Relaxed structures: PdGe

Films of PdGe with (001) faces were cut to different thicknesses. Each has the bulk's composition, and bare surfaces. The in-plane lattice was held at the bulk's, and all atoms relaxed.

The (001) surface of PdGe (Pnma), 6.2 Å film, relaxed in PBEsol (Quantum ESPRESSO):
8
Lattice="5.7744 0 0 0 3.521 0 0 0 18.2431" pbc="T T F"
Ge 3.94 0.88 6.573
Pd 5.613 2.641 7.371
Pd 2.872 2.641 7.961
Ge 1.141 0.88 8.503
Ge 4.633 2.641 9.74
Pd 2.903 0.88 10.282
Pd 0.162 0.88 10.872
Ge 1.834 2.641 11.67

The (001) surface of PdGe (Pnma), 12.4 Å film, relaxed in PBEsol (Quantum ESPRESSO):
16
Lattice="5.7744 0 0 0 3.521 0 0 0 24.4638" pbc="T T F"
Ge 3.974 0.88 6.525
Pd 5.658 2.641 7.28
Pd 2.871 2.641 7.934
Ge 1.103 0.88 8.532
Ge 4.682 2.641 9.611
Pd 2.896 0.88 10.312
Pd 0.029 0.88 11.032
Ge 1.801 2.641 11.744
Ge 3.973 0.88 12.72
Pd 5.745 2.641 13.432
Pd 2.878 2.641 14.152
Ge 1.093 0.88 14.853
Ge 4.671 2.641 15.932
Pd 2.904 0.88 16.53
Pd 0.116 0.88 17.184
Ge 1.801 2.641 17.939
